Relaxed structures: YTaO4

Hydrostatic pressure was applied to YTaO4. The atoms and the lattice relaxed at each pressure.

YTaO4 (C2/c), relaxed in r2SCAN+SOC (our DFT code):
{"group": "C2/c", "cell": {"a": 6.989, "b": 10.966, "c": 5.058, "beta": 130.65}, "sites": [["O", "8f", 0.1574, 0.2904, 0.1606], ["O", "8f", 0.2425, 0.4685, 0.7116], ["Ta", "4e", 0, 0.3982, 0.25], ["Y", "4e", 0, 0.1315, 0.75]]}

YTaO4 (C2/c), at 1.5 GPa, relaxed in HSE06 (our DFT code):
{"group": "C2/c", "cell": {"a": 6.948, "b": 10.911, "c": 5.038, "beta": 130.48}, "sites": [["O", "8f", 0.1572, 0.2904, 0.1607], ["O", "8f", 0.2416, 0.4689, 0.7142], ["Ta", "4e", 0, 0.3993, 0.25], ["Y", "4e", 0, 0.1322, 0.75]]}

YTaO4 (C2/c), at 1.5 GPa, relaxed in PBEsol (our DFT code):
{"group": "C2/c", "cell": {"a": 6.923, "b": 10.855, "c": 5.029, "beta": 130.54}, "sites": [["O", "8f", 0.1583, 0.2886, 0.1611], ["O", "8f", 0.2429, 0.4695, 0.716], ["Ta", "4e", 0, 0.399, 0.25], ["Y", "4e", 0, 0.1318, 0.75]]}

YTaO4 (C2/c), at 1.5 GPa, relaxed in r2SCAN (our DFT code):
{"group": "C2/c", "cell": {"a": 6.972, "b": 10.921, "c": 5.049, "beta": 130.67}, "sites": [["O", "8f", 0.1581, 0.2896, 0.1615], ["O", "8f", 0.2425, 0.4688, 0.7124], ["Ta", "4e", 0, 0.398, 0.25], ["Y", "4e", 0, 0.1314, 0.75]]}

YTaO4 (C2/c), at 1.5 GPa, relaxed in r2SCAN+SOC (our DFT code):
{"group": "C2/c", "cell": {"a": 6.971, "b": 10.921, "c": 5.047, "beta": 130.66}, "sites": [["O", "8f", 0.158, 0.2897, 0.1614], ["O", "8f", 0.2425, 0.4687, 0.7123], ["Ta", "4e", 0, 0.3981, 0.25], ["Y", "4e", 0, 0.1315, 0.75]]}

YTaO4 (C2/c), at 1.5 GPa, relaxed in LDA (SIESTA):
{"group": "C2/c", "cell": {"a": 6.872, "b": 10.734, "c": 4.992, "beta": 130.61}, "sites": [["O", "8f", 0.1601, 0.287, 0.1636], ["O", "8f", 0.2419, 0.4702, 0.7171], ["Ta", "4e", 0, 0.3986, 0.25], ["Y", "4e", 0, 0.1318, 0.75]]}

YTaO4 (C2/c), at 3 GPa, relaxed in HSE06 (our DFT code):
{"group": "C2/c", "cell": {"a": 6.932, "b": 10.866, "c": 5.028, "beta": 130.5}, "sites": [["O", "8f", 0.1578, 0.2896, 0.1614], ["O", "8f", 0.2416, 0.4691, 0.7147], ["Ta", "4e", 0, 0.3991, 0.25], ["Y", "4e", 0, 0.1321, 0.75]]}

YTaO4 (C2/c), at 3 GPa, relaxed in PBEsol (our DFT code):
{"group": "C2/c", "cell": {"a": 6.907, "b": 10.811, "c": 5.019, "beta": 130.58}, "sites": [["O", "8f", 0.1591, 0.2879, 0.1621], ["O", "8f", 0.2429, 0.4697, 0.7165], ["Ta", "4e", 0, 0.3987, 0.25], ["Y", "4e", 0, 0.1318, 0.75]]}

YTaO4 (C2/c), at 3 GPa, relaxed in r2SCAN (our DFT code):
{"group": "C2/c", "cell": {"a": 6.955, "b": 10.878, "c": 5.039, "beta": 130.69}, "sites": [["O", "8f", 0.1587, 0.2889, 0.1623], ["O", "8f", 0.2425, 0.469, 0.7131], ["Ta", "4e", 0, 0.3979, 0.25], ["Y", "4e", 0, 0.1314, 0.75]]}

YTaO4 (C2/c), at 3 GPa, relaxed in r2SCAN+SOC (our DFT code):
{"group": "C2/c", "cell": {"a": 6.953, "b": 10.877, "c": 5.037, "beta": 130.68}, "sites": [["O", "8f", 0.1587, 0.289, 0.1622], ["O", "8f", 0.2424, 0.469, 0.7129], ["Ta", "4e", 0, 0.3979, 0.25], ["Y", "4e", 0, 0.1314, 0.75]]}

YTaO4 (C2/c), at 3 GPa, relaxed in LDA (SIESTA):
{"group": "C2/c", "cell": {"a": 6.858, "b": 10.693, "c": 4.983, "beta": 130.66}, "sites": [["O", "8f", 0.161, 0.2862, 0.1649], ["O", "8f", 0.2419, 0.4704, 0.7174], ["Ta", "4e", 0, 0.3982, 0.25], ["Y", "4e", 0, 0.1317, 0.75]]}

YTaO4 (C2/c), at 4.5 GPa, relaxed in HSE06 (our DFT code):
{"group": "C2/c", "cell": {"a": 6.917, "b": 10.824, "c": 5.018, "beta": 130.53}, "sites": [["O", "8f", 0.1585, 0.289, 0.1623], ["O", "8f", 0.2416, 0.4694, 0.7152], ["Ta", "4e", 0, 0.3989, 0.25], ["Y", "4e", 0, 0.132, 0.75]]}

YTaO4 (C2/c), at 4.5 GPa, relaxed in PBEsol (our DFT code):
{"group": "C2/c", "cell": {"a": 6.892, "b": 10.769, "c": 5.01, "beta": 130.62}, "sites": [["O", "8f", 0.16, 0.2872, 0.1633], ["O", "8f", 0.2428, 0.4699, 0.7168], ["Ta", "4e", 0, 0.3984, 0.25], ["Y", "4e", 0, 0.1316, 0.75]]}

YTaO4 (C2/c), at 4.5 GPa, relaxed in r2SCAN (our DFT code):
{"group": "C2/c", "cell": {"a": 6.939, "b": 10.836, "c": 5.029, "beta": 130.71}, "sites": [["O", "8f", 0.1594, 0.2882, 0.1632], ["O", "8f", 0.2424, 0.4692, 0.7136], ["Ta", "4e", 0, 0.3977, 0.25], ["Y", "4e", 0, 0.1313, 0.75]]}

YTaO4 (C2/c), at 4.5 GPa, relaxed in r2SCAN+SOC (our DFT code):
{"group": "C2/c", "cell": {"a": 6.937, "b": 10.835, "c": 5.027, "beta": 130.7}, "sites": [["O", "8f", 0.1594, 0.2883, 0.1631], ["O", "8f", 0.2424, 0.4692, 0.7135], ["Ta", "4e", 0, 0.3977, 0.25], ["Y", "4e", 0, 0.1314, 0.75]]}

YTaO4 (C2/c), at 4.5 GPa, relaxed in LDA (SIESTA):
{"group": "C2/c", "cell": {"a": 6.845, "b": 10.653, "c": 4.975, "beta": 130.7}, "sites": [["O", "8f", 0.1621, 0.2855, 0.1662], ["O", "8f", 0.2419, 0.4706, 0.7176], ["Ta", "4e", 0, 0.3979, 0.25], ["Y", "4e", 0, 0.1316, 0.75]]}
